Crystal record: Ca2FeNiO5 (Ima2)

The starting structure is that of Ca2MnAlO5 (Ima2), with Mn replaced by Ni, and Al replaced by Fe.

Method
VASP relaxed the atoms and the lattice in PBE+U, with PBE PAW potentials (O, Ca_pv, Fe_pv, Ni_pv), a 520 eV cutoff, Gaussian smearing of 0.05 eV, U = 5.3 eV on Fe d, U = 6.2 eV on Ni d and 4×4×4 k-points along the computed cell's own vectors. r2SCAN was run once at that geometry, with no U, from the same starting spins. The spins are collinear and spin–orbit coupling is left out, so no moment has an orbital part. An atom's moment is the part within a sphere round it, so the atoms' moments needn't add up to the cell's. In a test, such moments on V to Ni lay typically 0.2 to 0.4 μB from measured ordered moments. In a test, a search of spin orders like the one below ended with antiparallel spins for three in four known antiferromagnets, and with parallel ones for seven in eight ferromagnets.

Computing times, on virtual CPUs of a shared server
Method | k-points | Work | Runs | Total CPU time
PBE+U (VASP) | 4×4×4 | 1 cell of 18 atoms, relaxed | 12 | 9.1 h
r2SCAN (VASP) | 4×4×4 | 1 cell of 18 atoms, fixed geometry | 1 | 41 min
A total includes any relaxation, mostly from another method's geometry, and further runs for band edges, spin states, other properties or references, whose cells and meshes can differ.

In a metal, r2SCAN tends to overstate moments. The PBE+U formation energy is against the pure elements, each relaxed by the same method but with no U on Fe or Ni. It includes the fitted corrections of Wang et al. (2021) that the Materials Project uses: −0.687 eV for each O, −2.256 eV for each Fe and −2.541 eV for each Ni. In a test on known compounds, such values lay typically 0.05 eV per atom from measured enthalpies, and over 0.18 in one case of ten. It doesn't show whether the crystal is stable against other compounds.

Structure
The crystal is orthorhombic, Ima2 (No. 46), with a = 14.846 Å, b = 5.666 Å, c = 5.315 Å. These and the sites are of the conventional cell, and the computed one has 18 atoms.

Element | Site | Position | Spin moment in PBE+U (μB) | Spin moment in r2SCAN (μB)
O | 4b | 3/4, 0.1129, 0.0924 | 0.22 | 0.30
O | 8c | 0.1406, 0.4290, 0.0355 | 0.12 | 0.21
O | 8c | 0.5167, 0.2454, 0.2569 | −0.16 | −0.03
Ca | 8c | 0.1056, 0.4695, 0.4973 | 0.02 | 0.01
Fe | 4b | 3/4, 0.0705, 0.4576 | 4.19 | 3.96
Ni | 4a | 0, 0, 0.5107 | 1.50 | 1.15

Results
Property | Method and value
Net spin moment of the 18-atom cell | PBE+U gives 12.00 μB, r2SCAN gives 12.00 μB
Formation energy | PBE+U gives −2.237 eV/atom
Volume | PBE+U gives 12.42 Å³ per atom

In PBE+U the state given has parallel spins, and no gap or one of under 0.1 eV. Its spins started with sizes of 5 μB on Fe and 1 μB on Ni. The crystal was first relaxed from a start with parallel spins, and two other patterns of signs were then tried at that geometry. The first state is the one given. The nearest other had antiparallel spins that don't cancel, with a net moment of 7.73 μB for this cell, and lay 4 meV per atom of Fe or Ni above it. So small a difference leaves the true order open. The relaxation kept the symmetry of the atoms and their starting spins. Any distortions of under 0.02 Å were then averaged out.